Crystal record: ZrSnSSe3 (Cm)

The starting structure is that of SnSe2 (P-3m1), with 1/2 of the Sn replaced by Zr and 1/4 of the Se replaced by S in one ordered arrangement.

Structure relaxed by PBE+D3(BJ) in the program VASP.

Computing times, on virtual CPUs of a shared server
Method | k-points | One run
PBE+D3(BJ) (VASP) | 11×7×11 | 5 min on 2 CPUs
One run is the wall time to compute the 6-atom cell from scratch, at fixed geometry with those k-points, plus any analysis of its bands, orbitals and charges, which differs between methods.

The density of states is a broadened average over interpolated bands, and can be 20% or more from the value at the Fermi level itself. The formation energy's elemental references include the S8 molecule.

The crystal is monoclinic (Cm). Its primitive cell in extended XYZ format, in Å:
6
Lattice="0 3.7283 0 -3.0438 0 5.8708 6.8603 -1.8642 -0.2251" pbc="T T T"
S 0.781 1.864 1.595
Se 2.956 0 3.826
Se 4.406 1.864 1.131
Se -0.58 0 4.725
Zr -1.33 1.864 2.978
Sn 3.695 1.864 5.619

Property | PBE+D3(BJ)
Formation energy (eV/atom) | −0.843
Volume per atom (Å³) | 24.60
Density of states at E_F (states/eV per atom) | 0.22

It has no band gap in PBE+D3(BJ), and the states at the Fermi level are mainly Se p.